Relaxed structures: InLiO

Films of InLiO with (110) faces were cut to different thicknesses. Each has the bulk's composition, and bare surfaces. Indices refer to the conventional cell of the ordered crystal (P4/mmm). The in-plane lattice was held at the bulk's, and all atoms relaxed.

The (110) surface of InLiO (P4/mmm), 4.3 Å film, relaxed in PBE (Quantum ESPRESSO):
6
Lattice="4.5169 0 0 0 4.2852 0 0 0 15.1412" pbc="T T F"
In 0 1.071 6.385
O 2.258 1.071 6.366
Li 2.258 3.214 6.714
Li 2.258 1.071 8.427
In 0 3.214 8.757
O 2.258 3.214 8.775

The (110) surface of InLiO (P4/mmm), 6.4 Å film, relaxed in PBE (Quantum ESPRESSO):
9
Lattice="4.5169 0 0 0 4.2852 0 0 0 17.2823" pbc="T T F"
O 2.258 1.071 6.303
In 0 1.071 6.41
Li 2.258 3.214 6.684
Li 2.258 1.071 8.641
In 0 3.214 8.641
O 2.258 3.214 8.641
Li 2.258 3.214 10.599
In 0 1.071 10.872
O 2.258 1.071 10.979

The (110) surface of InLiO (P4/mmm), 8.6 Å film, relaxed in PBE (Quantum ESPRESSO):
12
Lattice="4.5169 0 0 0 4.2852 0 0 0 19.4235" pbc="T T F"
O 2.258 1.071 6.197
In 0 1.071 6.355
Li 2.258 3.214 6.647
In 0 3.214 8.578
O 2.258 3.214 8.62
Li 2.258 1.071 8.774
Li 2.258 3.214 10.65
In 0 1.071 10.846
O 2.258 1.071 10.803
Li 2.258 1.071 12.777
In 0 3.214 13.069
O 2.258 3.214 13.226

The (110) surface of InLiO (P4/mmm), 10.7 Å film, relaxed in PBE (Quantum ESPRESSO):
15
Lattice="4.5169 0 0 0 4.2852 0 0 0 21.5647" pbc="T T F"
O 2.258 1.071 6.198
In 0 1.071 6.356
Li 2.258 3.214 6.648
In 0 3.214 8.584
O 2.258 3.214 8.616
Li 2.258 1.071 8.782
In 0 1.071 10.782
O 2.258 1.071 10.782
Li 2.258 3.214 10.782
Li 2.258 1.071 12.782
O 2.258 3.214 12.949
In 0 3.214 12.98
Li 2.258 3.214 14.917
In 0 1.071 15.208
O 2.258 1.071 15.367
